Relaxed structures: HfTaC2

In HfTaC2, every Hf atom was replaced by Ti, Zr or Nb. Each began in the structure of HfTaC2, and the atoms and the lattice relaxed within its symmetry.

HfTaC2 (R-3m), relaxed in vdW-DF-cx (SIESTA):
{"group": "R-3m", "cell": {"a": 3.202, "c": 15.742}, "sites": [["C", "6c", 0, 0, 0.2468], ["Hf", "3a", 0, 0, 0], ["Ta", "3b", 0, 0, 0.5]]}

NbTaC2 (R-3m), relaxed in vdW-DF-cx (SIESTA):
{"group": "R-3m", "cell": {"a": 3.153, "c": 15.464}, "sites": [["C", "6c", 0, 0, 0.2486], ["Nb", "3a", 0, 0, 0], ["Ta", "3b", 0, 0, 0.5]]}

NbTaC2 (R-3m), held on the lattice of HfTaC2, relaxed in PBEsol (our DFT code):
{"group": "R-3m", "cell": {"a": 3.19, "c": 15.683}, "sites": [["C", "6c", 0, 0, 0.2486], ["Nb", "3a", 0, 0, 0], ["Ta", "3b", 0, 0, 0.5]]}

NbTaC2 (R-3m), held on the lattice of HfTaC2, relaxed in r2SCAN (our DFT code):
{"group": "R-3m", "cell": {"a": 3.209, "c": 15.778}, "sites": [["C", "6c", 0, 0, 0.2482], ["Nb", "3a", 0, 0, 0], ["Ta", "3b", 0, 0, 0.5]]}
